Relaxed structures: BaWO4

In BaWO4, one O atom in 16 was replaced by N or Cl. All runs used one cell of 24 atoms, in which the atoms and the lattice relaxed.

N substituting for O in BaWO4 (C2/c), 1 in 16, spin-polarized, relaxed in r2SCAN (VASP):
24
Lattice="-2.8135 -2.8392 6.3384 2.8583 2.8289 6.3537 -5.6648 5.6611 -0.0245" pbc="T T T"
Ba -2.836 2.83 -0.001
O -1.291 0.722 1.006
O -4.353 4.951 0.978
Ba -2.816 -0.004 3.168
W -5.662 2.842 3.152
O -4.975 4.18 4.13
O -0.746 1.593 4.183
O -2.103 -1.553 5.325
N -2.09 4.063 5.286
O -3.533 7.166 5.34
O -3.525 1.417 5.377
Ba 0.01 -0.005 6.334
W -2.806 8.48 6.328
W -2.81 2.736 6.374
O -4.09 3.575 7.306
O -1.457 2.063 7.357
O -1.512 -0.722 8.522
O -4.076 0.775 8.466
O -1.474 4.951 8.541
O -4.107 6.351 8.476
W -2.812 0.03 9.501
Ba -5.645 2.854 9.474
O -2.076 1.314 10.513
O -3.513 4.371 10.519

N substituting for O in BaWO4 (C2/c), 1 in 16, spin-polarized, relaxed in PBEsol (VASP) (doubtful: it relaxed to a cell whose proportions differ from the given one's by over 8%):
24
Lattice="-2.7776 -2.8216 6.2536 2.8492 2.8139 6.2821 -5.6148 5.6235 -0.0352" pbc="T T T"
O -1.282 0.74 1.004
O -4.304 4.906 0.972
Ba -2.791 -0.004 3.119
W -5.608 2.825 3.107
O -4.896 4.157 4.081
O -0.766 1.593 4.167
O -2.051 -1.54 5.239
N -2.014 4.001 5.169
O -3.515 1.401 5.283
O -3.505 7.115 5.262
W -2.763 8.427 6.246
Ba 0.027 -0.011 6.264
W -2.76 2.712 6.269
Ba 0.028 5.62 6.274
O -4.023 3.586 7.206
O -1.42 2.025 7.27
O -4.033 0.794 8.342
O -1.495 -0.735 8.419
O -1.439 4.901 8.422
O -4.054 6.335 8.356
Ba -5.569 2.834 9.348
W -2.784 0.043 9.393
O -2.014 1.32 10.392
O -3.486 4.345 10.4

Cl substituting for O in BaWO4 (C2/c), 1 in 16, spin-polarized, relaxed in r2SCAN (VASP):
24
Lattice="-2.867 -2.8092 6.3668 2.9199 2.8701 6.4179 -5.7544 5.6468 0.0041" pbc="T T T"
O -1.3 0.784 0.92
O -4.471 4.953 0.987
Ba -2.779 0.092 3.199
Ba -3.03 5.752 3.16
O -0.579 1.754 3.806
O -5.127 4.194 4.161
O -2.081 -1.524 5.315
Cl -2.147 3.871 5.413
O -3.543 7.206 5.393
O -3.526 1.222 5.561
Ba 0.047 0.133 6.334
Ba 0.013 5.707 6.42
W -3.253 2.36 6.947
O -4.351 3.684 7.491
O -1.695 1.843 7.906
O -4.053 1.064 8.352
O -1.319 -0.666 8.495
O -4.146 6.442 8.539
O -1.479 5.046 8.652
W -2.603 0.268 9.328
W -2.863 5.73 9.576
O -1.959 1.313 10.619
O -3.558 4.405 10.575
W 0.058 0.082 12.73

Cl substituting for O in BaWO4 (C2/c), 1 in 16, spin-polarized, relaxed in PBEsol (VASP) (doubtful: it relaxed to a cell whose proportions differ from the given one's by over 8%):
24
Lattice="-2.8374 -2.7738 6.2958 2.9046 2.8479 6.3592 -5.7286 5.6088 0.0034" pbc="T T T"
O -1.297 0.796 0.92
O -4.446 4.912 0.988
Ba -3.004 5.708 3.131
Ba -2.763 0.095 3.157
O -0.596 1.731 3.777
O -5.074 4.174 4.127
O -2.043 -1.487 5.246
O -3.54 7.146 5.336
Cl -2.114 3.846 5.356
O -3.525 1.235 5.474
Ba 0.053 0.136 6.268
Ba 0.011 5.673 6.366
W -3.235 2.357 6.868
O -4.32 3.693 7.414
O -1.682 1.823 7.827
O -4.033 1.077 8.264
O -1.286 -0.665 8.407
O -4.124 6.425 8.444
O -1.467 4.995 8.556
W -2.572 0.278 9.234
W -2.845 5.698 9.48
O -1.92 1.313 10.532
O -3.554 4.379 10.481
W 0.072 0.096 12.601
